Relaxed structures: NaHSe

In NaHSe, every Na atom was replaced by Li or K. Each began in the structure of NaHSe, and the atoms and the lattice relaxed within its symmetry.

NaHSe (R3m), relaxed in PBEsol (Quantum ESPRESSO):
{"group": "R3m", "cell": {"a": 4.607, "c": 9.137}, "sites": [["H", "3a", 0, 0, 0.3474], ["Na", "3a", 0, 0, 0.0008], ["Se", "3a", 0, 0, 0.5105]]}

NaHSe (R3m), relaxed in LDA (GPAW):
{"group": "R3m", "cell": {"a": 4.511, "c": 8.983}, "sites": [["H", "3a", 0, 0, 0.3451], ["Na", "3a", 0, 0, 0.0023], ["Se", "3a", 0, 0, 0.5114]]}

NaHSe (R3m), relaxed in optPBE-vdW (VASP):
{"group": "R3m", "cell": {"a": 4.674, "c": 9.441}, "sites": [["H", "3a", 0, 0, 0.3504], ["Na", "3a", 0, 0, 0.9999], ["Se", "3a", 0, 0, 0.5084]]}

NaHSe (R3m), relaxed in HSE06 (VASP):
{"group": "R3m", "cell": {"a": 4.664, "c": 9.407}, "sites": [["H", "3a", 0, 0, 0.3526], ["Na", "3a", 0, 0, 0.9972], ["Se", "3a", 0, 0, 0.509]]}

NaHSe (R3m), relaxed in HSE03 (VASP):
{"group": "R3m", "cell": {"a": 4.669, "c": 9.402}, "sites": [["H", "3a", 0, 0, 0.3527], ["Na", "3a", 0, 0, 0.9969], ["Se", "3a", 0, 0, 0.5092]]}

LiHSe (R3m), unstable to distortion according to a learned potential, relaxed in PBEsol (Quantum ESPRESSO):
{"group": "R3m", "cell": {"a": 4.218, "c": 8.799}, "sites": [["H", "3a", 0, 0, 0.357], ["Li", "3a", 0, 0, 0.9751], ["Se", "3a", 0, 0, 0.5267]]}

LiHSe (R3m), unstable to distortion according to a learned potential, relaxed in LDA (GPAW):
{"group": "R3m", "cell": {"a": 4.147, "c": 8.674}, "sites": [["H", "3a", 0, 0, 0.3524], ["Li", "3a", 0, 0, 0.9813], ["Se", "3a", 0, 0, 0.5251]]}

KHSe (R3m), relaxed in LDA (GPAW):
{"group": "R3m", "cell": {"a": 4.964, "c": 9.567}, "sites": [["H", "3a", 0, 0, 0.3499], ["K", "3a", 0, 0, 0.0031], ["Se", "3a", 0, 0, 0.5057]]}

KHSe (R3m), relaxed in optPBE-vdW (VASP):
{"group": "R3m", "cell": {"a": 5.184, "c": 10.126}, "sites": [["H", "3a", 0, 0, 0.3556], ["K", "3a", 0, 0, 0.0003], ["Se", "3a", 0, 0, 0.5029]]}

KHSe (R3m), relaxed in r2SCAN (GPAW):
{"group": "R3m", "cell": {"a": 5.118, "c": 10.06}, "sites": [["H", "3a", 0, 0, 0.356], ["K", "3a", 0, 0, 0.0003], ["Se", "3a", 0, 0, 0.5025]]}

KHSe (R3m), relaxed in HSE06 (VASP):
{"group": "R3m", "cell": {"a": 5.177, "c": 10.264}, "sites": [["H", "3a", 0, 0, 0.3586], ["K", "3a", 0, 0, 0.9983], ["Se", "3a", 0, 0, 0.5019]]}

KHSe (R3m), relaxed in HSE03 (VASP):
{"group": "R3m", "cell": {"a": 5.18, "c": 10.267}, "sites": [["H", "3a", 0, 0, 0.3586], ["K", "3a", 0, 0, 0.9983], ["Se", "3a", 0, 0, 0.5019]]}
